Relaxed structures: In4NAs2Sb

In In4NAs2Sb, every In atom was replaced by Al or Ga. Each began in the structure of In4NAs2Sb, and the atoms and the lattice relaxed within its symmetry.

Al4NAs2Sb (Pmm2), relaxed in PBEsol (VASP):
{"group": "Pmm2", "cell": {"a": 3.871, "b": 3.914, "c": 10.6}, "sites": [["Al", "1b", 0, 0.5, 0.4489], ["Al", "1b", 0, 0.5, 0.85], ["Al", "1c", 0.5, 0, 0.1264], ["Al", "1c", 0.5, 0, 0.5761], ["As", "1a", 0, 0, 0.9873], ["As", "1d", 0.5, 0.5, 0.7125], ["N", "1a", 0, 0, 0.5143], ["Sb", "1d", 0.5, 0.5, 0.2845]]}

Ga4NAs2Sb (Pmm2), relaxed in r2SCAN (VASP):
{"group": "Pmm2", "cell": {"a": 3.894, "b": 3.912, "c": 10.914}, "sites": [["As", "1a", 0, 0, 0.9894], ["As", "1d", 0.5, 0.5, 0.7248], ["Ga", "1b", 0, 0.5, 0.428], ["Ga", "1b", 0, 0.5, 0.8566], ["Ga", "1c", 0.5, 0, 0.1222], ["Ga", "1c", 0.5, 0, 0.5935], ["N", "1a", 0, 0, 0.512], ["Sb", "1d", 0.5, 0.5, 0.2734]]}

Ga4NAs2Sb (Pmm2), relaxed in PBEsol (VASP):
{"group": "Pmm2", "cell": {"a": 3.796, "b": 3.935, "c": 11.059}, "sites": [["As", "1a", 0, 0, 0.9868], ["As", "1d", 0.5, 0.5, 0.723], ["Ga", "1b", 0, 0.5, 0.436], ["Ga", "1b", 0, 0.5, 0.8567], ["Ga", "1c", 0.5, 0, 0.1218], ["Ga", "1c", 0.5, 0, 0.594], ["N", "1a", 0, 0, 0.5115], ["Sb", "1d", 0.5, 0.5, 0.2702]]}
